Relaxed structures: LaMnSi

In LaMnSi, the spins of the Mn atoms were started parallel, alternating in sign from one plane of Mn to the next, or absent. Indices refer to the conventional cell of the ordered crystal (P4/nmm). The atoms, the lattice and the sizes of the moments relaxed in each state.

LaMnSi (P4/nmm), spins ferromagnetic, relaxed in PBEsol (Quantum ESPRESSO):
{"group": "P4/nmm", "origin": 2, "cell": {"a": 3.978, "c": 7.5}, "sites": [["La", "2c", 0.25, 0.25, 0.3241], ["Mn", "2a", 0.25, 0.75, 0], ["Si", "2c", 0.25, 0.25, 0.8245]]}

LaMnSi (P4/nmm), spins alternating (001) planes, relaxed in PBEsol (Quantum ESPRESSO):
{"group": "P4/nmm", "origin": 2, "cell": {"a": 3.979, "c": 7.511}, "sites": [["La", "2c", 0.25, 0.25, 0.323], ["Mn", "2a", 0.25, 0.75, 0], ["Si", "2c", 0.25, 0.25, 0.825]]}

LaMnSi (P4/nmm), spins alternating (100) planes, relaxed in PBEsol (Quantum ESPRESSO):
{"group": "P4/nmm", "origin": 2, "cell": {"a": 4.093, "c": 7.233}, "sites": [["La", "2c", 0.25, 0.25, 0.6777], ["Mn", "2a", 0.25, 0.75, 0], ["Si", "2c", 0.25, 0.25, 0.183]]}

LaMnSi (started in P4/nmm), spins alternating (110) planes, relaxed in PBEsol (Quantum ESPRESSO):
{"group": "Cmme", "cell": {"a": 5.783, "b": 5.892, "c": 6.948}, "sites": [["La", "4g", 0, 0.25, 0.6816], ["Mn", "4a", 0.25, 0, 0], ["Si", "4g", 0, 0.25, 0.1727]]}

LaMnSi (P4/nmm), no spin, relaxed in PBEsol (Quantum ESPRESSO):
{"group": "P4/nmm", "origin": 2, "cell": {"a": 4.155, "c": 6.783}, "sites": [["La", "2c", 0.25, 0.25, 0.3118], ["Mn", "2a", 0.25, 0.75, 0], ["Si", "2c", 0.25, 0.25, 0.8391]]}
